Relaxed structures: GeSi3

The amount of Ga in GeSi3 was varied, by putting it in place of one Si atom (site 6 of 6) in cells of 24 and 12 atoms. In each cell the atoms and the lattice relaxed.

GeSi3 (Pmm2), relaxed in PBEsol (VASP):
{"group": "Pmm2", "cell": {"a": 3.884, "b": 11.653, "c": 5.477}, "sites": [["Ge", "1a", 0, 0, 0.7547], ["Ge", "2g", 0, 0.171, 0.4975], ["Si", "1b", 0, 0.5, 0.4993], ["Si", "1c", 0.5, 0, 0.0076], ["Si", "1d", 0.5, 0.5, 0.2524], ["Si", "2g", 0, 0.3375, 0.753], ["Si", "2h", 0.5, 0.1688, 0.2436], ["Si", "2h", 0.5, 0.3355, 0.9989]]}

GeSi3 (Pmm2), relaxed in revPBE (GPAW):
{"group": "Pmm2", "cell": {"a": 3.94, "b": 11.819, "c": 5.559}, "sites": [["Ge", "1a", 0, 0, 0.755], ["Ge", "2g", 0, 0.1718, 0.4972], ["Si", "1b", 0, 0.5, 0.4994], ["Si", "1c", 0.5, 0, 0.009], ["Si", "1d", 0.5, 0.5, 0.253], ["Si", "2g", 0, 0.3384, 0.7538], ["Si", "2h", 0.5, 0.1693, 0.2421], ["Si", "2h", 0.5, 0.3361, 0.9988]]}

GeSi3 (Pmm2), relaxed in r2SCAN (GPAW):
{"group": "Pmm2", "cell": {"a": 3.894, "b": 11.681, "c": 5.495}, "sites": [["Ge", "1a", 0, 0, 0.7543], ["Ge", "2g", 0, 0.1708, 0.4976], ["Si", "1b", 0, 0.5, 0.4996], ["Si", "1c", 0.5, 0, 0.0074], ["Si", "1d", 0.5, 0.5, 0.2524], ["Si", "2g", 0, 0.3375, 0.7531], ["Si", "2h", 0.5, 0.1687, 0.2435], ["Si", "2h", 0.5, 0.3355, 0.999]]}

GeSi3 (Pmm2), relaxed in LDA (CP2K):
{"group": "Pmm2", "cell": {"a": 3.847, "b": 11.542, "c": 5.425}, "sites": [["Ge", "1a", 0, 0, 0.7541], ["Ge", "2g", 0, 0.1704, 0.4978], ["Si", "1b", 0, 0.5, 0.4995], ["Si", "1c", 0.5, 0, 0.0067], ["Si", "1d", 0.5, 0.5, 0.2521], ["Si", "2g", 0, 0.337, 0.7527], ["Si", "2h", 0.5, 0.1685, 0.2443], ["Si", "2h", 0.5, 0.3352, 0.999]]}

Ga substituting for Si (site 6 of 6) in GeSi3 (Pmm2), 5.56% Ga, relaxed in PBEsol (VASP) (doubtful):
{"group": "Amm2", "cell": {"a": 11.625, "b": 7.775, "c": 11.028}, "sites": [["Ga", "2b", 0.5, 0, 0.7521], ["Ge", "2a", 0, 0, 0.123], ["Ge", "2a", 0, 0, 0.6219], ["Ge", "4c", 0.1704, 0, 0.7502], ["Ge", "4c", 0.1717, 0, 0.251], ["Si", "2b", 0.5, 0, 0.2531], ["Si", "4c", 0.3356, 0, 0.6225], ["Si", "4c", 0.3386, 0, 0.1231], ["Si", "4d", 0, 0.2498, 0.9953], ["Si", "4e", 0.5, 0.2481, 0.3756], ["Si", "8f", 0.1692, 0.249, 0.8775], ["Si", "8f", 0.3353, 0.2484, 0.5011]]}

Ga substituting for Si (site 6 of 6) in GeSi3 (Pmm2), 5.56% Ga, relaxed in revPBE (GPAW):
{"group": "Amm2", "cell": {"a": 11.801, "b": 7.904, "c": 11.205}, "sites": [["Ga", "2b", 0.5, 0, 0.7527], ["Ge", "2a", 0, 0, 0.1225], ["Ge", "2a", 0, 0, 0.6212], ["Ge", "4c", 0.1709, 0, 0.7506], ["Ge", "4c", 0.1723, 0, 0.2513], ["Si", "2b", 0.5, 0, 0.2531], ["Si", "4c", 0.3348, 0, 0.6209], ["Si", "4c", 0.3393, 0, 0.123], ["Si", "4d", 0, 0.2497, 0.9947], ["Si", "4e", 0.5, 0.2459, 0.3764], ["Si", "8f", 0.1694, 0.249, 0.878], ["Si", "8f", 0.3353, 0.2486, 0.5011]]}

Ga substituting for Si (site 6 of 6) in GeSi3 (Pmm2), 5.56% Ga, relaxed in LDA (CP2K):
{"group": "Amm2", "cell": {"a": 11.515, "b": 7.703, "c": 10.925}, "sites": [["Ga", "2b", 0.5, 0, 0.7521], ["Ge", "2a", 0, 0, 0.1232], ["Ge", "2a", 0, 0, 0.6222], ["Ge", "4c", 0.1698, 0, 0.7501], ["Ge", "4c", 0.1711, 0, 0.2509], ["Si", "2b", 0.5, 0, 0.253], ["Si", "4c", 0.3351, 0, 0.6227], ["Si", "4c", 0.3381, 0, 0.1233], ["Si", "4d", 0, 0.2498, 0.9958], ["Si", "4e", 0.5, 0.248, 0.3757], ["Si", "8f", 0.1689, 0.249, 0.8771], ["Si", "8f", 0.3349, 0.2483, 0.501]]}

Ga substituting for Si (site 6 of 6) in GeSi3 (Pmm2), 11.1% Ga, relaxed in PBEsol (VASP) (doubtful):
12
Lattice="-3.8683 0 0 0 0 -5.5791 0 -11.629 0" pbc="T T T"
Si -1.934 0 -5.523
Si -1.934 -5.814 -4.262
Si -1.934 -9.673 -4.199
Si -1.934 -1.956 -4.199
Ge 0 -9.655 -2.794
Ga 0 -5.814 -2.794
Ge 0 -1.974 -2.794
Si 0 -7.742 -1.364
Si 0 -3.887 -1.364
Ge 0 0 -1.355
Si -1.934 -7.761 -0.018
Si -1.934 -3.868 -0.018

Ga substituting for Si (site 6 of 6) in GeSi3 (Pmm2), 11.1% Ga, relaxed in revPBE (GPAW):
12
Lattice="-3.9323 0 0 0 0 -5.6879 0 -11.8081 0" pbc="T T T"
Si -1.966 0 -5.621
Si -1.966 -5.904 -4.373
Si -1.966 -9.821 -4.286
Si -1.966 -1.987 -4.286
Ge 0 -9.798 -2.852
Ge 0 -2.01 -2.852
Ga 0 -5.904 -2.848
Si 0 -7.872 -1.374
Si 0 -3.937 -1.374
Ge 0 0 -1.375
Si -1.966 -7.884 -0.02
Si -1.966 -3.924 -0.02

Ga substituting for Si (site 6 of 6) in GeSi3 (Pmm2), 11.1% Ga, relaxed in r2SCAN (GPAW):
12
Lattice="-3.8824 0 0 0 0 -5.6018 0 -11.6761 0" pbc="T T T"
Si -1.941 0 -5.547
Si -1.941 -5.838 -4.294
Si -1.941 -9.715 -4.216
Si -1.941 -1.961 -4.216
Ge 0 -9.699 -2.806
Ga 0 -5.838 -2.798
Ge 0 -1.977 -2.806
Si 0 -7.786 -1.364
Si 0 -3.89 -1.364
Ge 0 0 -1.362
Si -1.941 -7.796 -0.018
Si -1.941 -3.88 -0.018

Ga substituting for Si (site 6 of 6) in GeSi3 (Pmm2), 11.1% Ga, relaxed in LDA (CP2K):
12
Lattice="-3.832 0 0 0 0 -5.5248 0 -11.5252 0" pbc="T T T"
Si -1.916 0 -5.474
Si -1.916 -9.59 -4.155
Si -1.916 -5.763 -4.222
Si -1.916 -1.935 -4.155
Ge 0 -9.576 -2.765
Ga 0 -5.763 -2.764
Ge 0 -1.949 -2.765
Si 0 -7.679 -1.353
Si 0 -3.846 -1.353
Ge 0 0 -1.345
Si -1.916 -7.695 -0.017
Si -1.916 -3.83 -0.017
